Relaxed structures: WS3

Hydrostatic pressure was applied to WS3. The atoms and the lattice relaxed at each pressure.

WS3 (P-421m), at 0.5 GPa, relaxed in PBE+D3(BJ) (GPAW):
{"group": "P-42_1m", "cell": {"a": 11.116, "c": 3.711}, "sites": [["S", "4e", 0.1346, 0.6346, 0.499], ["S", "8f", 0.0884, 0.1953, 0.0012], ["W", "4e", 0.2218, 0.7218, 0.999]]}

WS3 (P-421m), at 1 GPa, relaxed in PBE+D3(BJ) (GPAW):
{"group": "P-42_1m", "cell": {"a": 10.972, "c": 3.678}, "sites": [["S", "4e", 0.1303, 0.6303, 0.4983], ["S", "8f", 0.0879, 0.1939, 0.0025], ["W", "4e", 0.2197, 0.7197, 0.998]]}

WS3 (P-421m), at 2 GPa, relaxed in PBE+D3(BJ) (GPAW):
{"group": "P-42_1m", "cell": {"a": 10.762, "c": 3.613}, "sites": [["S", "4e", 0.1228, 0.6228, 0.4979], ["S", "8f", 0.0874, 0.1915, 0.0039], ["W", "4e", 0.2163, 0.7163, 0.9976]]}
